Relaxed structures: HfTi2C2

Hydrostatic pressure was applied to HfTi2C2. The atoms and the lattice relaxed at each pressure.

HfTi2C2 (P3m1), at 2.5 GPa, relaxed in r2SCAN (VASP):
{"group": "P3m1", "cell": {"a": 3.132, "c": 15.435}, "sites": [["C", "1a", 0, 0, 0.5971], ["C", "1a", 0, 0, 0.9135], ["C", "1c", "2/3", "1/3", 0.08], ["C", "1c", "2/3", "1/3", 0.4142], ["Hf", "1a", 0, 0, 0.3361], ["Hf", "1b", "1/3", "2/3", 0.5044], ["Ti", "1a", 0, 0, 0.1469], ["Ti", "1b", "1/3", "2/3", 0.997], ["Ti", "1c", "2/3", "1/3", 0.664], ["Ti", "1c", "2/3", "1/3", 0.8468]]}

HfTi2C2 (P3m1), at 2.5 GPa, relaxed in PBEsol (VASP):
{"group": "P3m1", "cell": {"a": 3.11, "c": 15.307}, "sites": [["C", "1a", 0, 0, 0.5979], ["C", "1a", 0, 0, 0.9137], ["C", "1c", "2/3", "1/3", 0.0793], ["C", "1c", "2/3", "1/3", 0.4143], ["Hf", "1a", 0, 0, 0.3353], ["Hf", "1b", "1/3", "2/3", 0.5048], ["Ti", "1a", 0, 0, 0.1465], ["Ti", "1b", "1/3", "2/3", 0.9967], ["Ti", "1c", "2/3", "1/3", 0.6648], ["Ti", "1c", "2/3", "1/3", 0.8467]]}

HfTi2C2 (P3m1), at 5 GPa, relaxed in r2SCAN (VASP):
{"group": "P3m1", "cell": {"a": 3.118, "c": 15.337}, "sites": [["C", "1a", 0, 0, 0.5976], ["C", "1a", 0, 0, 0.9132], ["C", "1c", "2/3", "1/3", 0.0801], ["C", "1c", "2/3", "1/3", 0.414], ["Hf", "1a", 0, 0, 0.3352], ["Hf", "1b", "1/3", "2/3", 0.5045], ["Ti", "1a", 0, 0, 0.1476], ["Ti", "1b", "1/3", "2/3", 0.9969], ["Ti", "1c", "2/3", "1/3", 0.665], ["Ti", "1c", "2/3", "1/3", 0.8459]]}

HfTi2C2 (P3m1), at 5 GPa, relaxed in PBEsol (VASP):
{"group": "P3m1", "cell": {"a": 3.095, "c": 15.213}, "sites": [["C", "1a", 0, 0, 0.5985], ["C", "1a", 0, 0, 0.9134], ["C", "1c", "2/3", "1/3", 0.0794], ["C", "1c", "2/3", "1/3", 0.414], ["Hf", "1a", 0, 0, 0.3343], ["Hf", "1b", "1/3", "2/3", 0.5049], ["Ti", "1a", 0, 0, 0.1472], ["Ti", "1b", "1/3", "2/3", 0.9966], ["Ti", "1c", "2/3", "1/3", 0.6659], ["Ti", "1c", "2/3", "1/3", 0.8458]]}

HfTi2C2 (P3m1), at 10 GPa, relaxed in r2SCAN (VASP):
{"group": "P3m1", "cell": {"a": 3.091, "c": 15.165}, "sites": [["C", "1a", 0, 0, 0.5985], ["C", "1a", 0, 0, 0.9127], ["C", "1c", "2/3", "1/3", 0.0803], ["C", "1c", "2/3", "1/3", 0.4135], ["Hf", "1a", 0, 0, 0.3336], ["Hf", "1b", "1/3", "2/3", 0.5046], ["Ti", "1a", 0, 0, 0.1489], ["Ti", "1b", "1/3", "2/3", 0.9967], ["Ti", "1c", "2/3", "1/3", 0.6667], ["Ti", "1c", "2/3", "1/3", 0.8444]]}

HfTi2C2 (P3m1), at 10 GPa, relaxed in PBEsol (VASP):
{"group": "P3m1", "cell": {"a": 3.068, "c": 15.054}, "sites": [["C", "1a", 0, 0, 0.5995], ["C", "1a", 0, 0, 0.9129], ["C", "1c", "2/3", "1/3", 0.0796], ["C", "1c", "2/3", "1/3", 0.4134], ["Hf", "1a", 0, 0, 0.3325], ["Hf", "1b", "1/3", "2/3", 0.5049], ["Ti", "1a", 0, 0, 0.1484], ["Ti", "1b", "1/3", "2/3", 0.9965], ["Ti", "1c", "2/3", "1/3", 0.6678], ["Ti", "1c", "2/3", "1/3", 0.8443]]}
